Crystal record: CsKCa2Bi2 (P4mm)

This crystal was derived from CsRbCa2Bi2 (P4mm) by replacing Rb by K.

VASP relaxed the cell in HSE06, with PBE PAW potentials (K_sv, Ca_sv, Cs_sv, Bi_d), a 450 eV cutoff, Gaussian smearing of 0.02 eV, 25% exact exchange screened at 0.2 1/Å, and energies, forces and stresses corrected to twice the k-points along each axis by r2SCAN's change. A copy was also relaxed with r2SCAN (VASP) and LDA+SOC (our DFT code).

Computing times, on virtual CPUs of a shared AMD EPYC server
Method | k-points | One run
HSE06 (VASP) | 3×3×2 | not given
r2SCAN (VASP) | 5×5×3 | not given
LDA+SOC (our DFT code) | 5×5×3 | 62 s on 2 CPUs
TPSS (VASP) | 5×5×3 | not given
MVS (VASP) | 5×5×3 | not given
DD-RSH-CAM (VASP) | 3×3×2 | not given
RPA@r2SCAN (VASP) | n/a | not given
HSE06+BSE (VASP) | 5×5×3 | not given
One run is the wall time to compute the 6-atom cell from scratch, at fixed geometry with those k-points, plus any analysis of its bands, orbitals and charges, which differs between methods. One run of DD-RSH-CAM (VASP) leaves out the run for its permittivity. Semilocal runs correct the energies, forces and stresses of HSE06 (VASP) for a coarse k-mesh, and a single run's time leaves them out. The time of a method with +BSE in its name includes its semilocal bands and screening, but not the run whose gap it borrows. The RPA's time for a cell covers about twenty starts of its program, on the primitive cell and several k-meshes, which count as one run.

Optical values are for the mean permittivity over polarisations, from direct transitions, broadened by 0.1 eV or more, and lack excitons, local fields and phonons. They have a k-mesh of their own (10×10×6), which can leave them a few per cent off. For HSE06 they come from its own bands, often on a coarser mesh. The onset of absorption is not the band gap. In tests on known crystals, it was typically 23% too low in PBEsol and 8% too low in r2SCAN, but 9% too high with the hybrid HSE06. In tests on transparent crystals, the index at 589 nm was typically 11% too high in PBEsol and 6% too high in r2SCAN, and 3 or 4% off with the hybrid HSE06. The HSE06 k-mesh is coarse, which can put its gap about 0.05 eV off.

data_CsKCa2Bi2
_symmetry_space_group_name_H-M 'P4mm'
_symmetry_Int_Tables_number 99
_cell_length_a 5.477
_cell_length_b 5.477
_cell_length_c 8.762
_cell_angle_alpha 90
_cell_angle_beta 90
_cell_angle_gamma 90
loop_
_atom_site_label
_atom_site_fract_x
_atom_site_fract_y
_atom_site_fract_z
Ca1 0 0.5 0.6352
K1 0.5 0.5 0.2768
Cs1 0 0 0.001
Bi1 0 0 0.4382
Bi2 0.5 0.5 0.8343

At 0 K, PBEsol in the program VASP finds no imaginary vibration at the zone centre. The RPA's numerical error is about 5 meV per atom in a crystal with a clear gap and 15 in one without, or at times three times that, so it doesn't resolve smaller differences. In RPA@r2SCAN (VASP), at the HSE06 geometry, this crystal's formation energy from the elements is −0.837 eV/atom.

Property | HSE06 | r2SCAN | LDA+SOC
Band gap (eV) | 1.41 | 1.39 | 0.72
Formation energy (eV/atom) | −0.814 | −0.890 | −0.764
Volume per atom (Å³) | 43.80 | 43.60 | 39.74
Onset of strong absorption (10 per μm), in eV | 2.42 | 2.22 | n/a
Reflectance at 589 nm (%) | 25.8 | 29.8 | n/a
Refractive index at 589 nm | 3.05 | 3.38 | n/a

In HSE06 the gap is indirect; the conduction edge is mainly Bi s. MVS in the program VASP disagrees on the band gap, giving 2.16 eV.